Orthorhombic MoW2Fe3Ge2 from first principles

MoW2Fe3Ge2 was built from Mo3Fe3Ge2 (Pmmm; itself made from Mn3Ge by substitution) by replacing 66.7% of the Mo by W in an ordered pattern.

PBE: plane-wave DFT (VASP), gave the structure
rSCAN: meta-GGA DFT (VASP), at the PBE geometry

Computing times, on virtual CPUs of a shared server
Method | k-points | One run
PBE (VASP) | 10×9×4 | 2.5 min on 8 CPUs
rSCAN (VASP) | 10×9×4 | 4.5 min on 8 CPUs
One run is the wall time to compute the 8-atom cell from scratch, at fixed geometry with those k-points, plus any analysis of its bands, orbitals and charges, which differs between methods.

The density of states is a broadened average over interpolated bands, and can be 20% or more from the value at the Fermi level itself. Bulk MoW2Fe3Ge2 was computed with parallel spins. At its relaxed geometry under PBE, one antiparallel start ends within 15 meV per magnetic atom, so the true order is left open.

Property | Method and value
Formation energy (eV/atom) | PBE gives 0.150
Spin moment per atom (μB) | PBE gives 0.81, rSCAN gives 0.92
Volume per atom (Å³) | PBE gives 13.98
Density of states within 0.4 eV of E_F (states/eV per atom) | PBE gives 0.83, rSCAN gives 0.57

It has no band gap in PBE, and the states at the Fermi level are mainly Fe d and W d. The machine-learned potential SevenNet-0 has no result, as it relaxes the crystal to another structure.

In PBE it is unstable against its elements.

The crystal is orthorhombic (Pmmm). Its primitive cell in POSCAR format:
MoW2Fe3Ge2
1.0
3.7588 0 0
0 0 -3.9204
0 7.5883 0
Fe Ge W Mo
3 2 2 1
Direct
0.5 0 0
0 0.5 0
0.5 0 0.5
0 0 0.7574
0 0 0.2426
0.5 0.5 0.7592
0.5 0.5 0.2408
0 0.5 0.5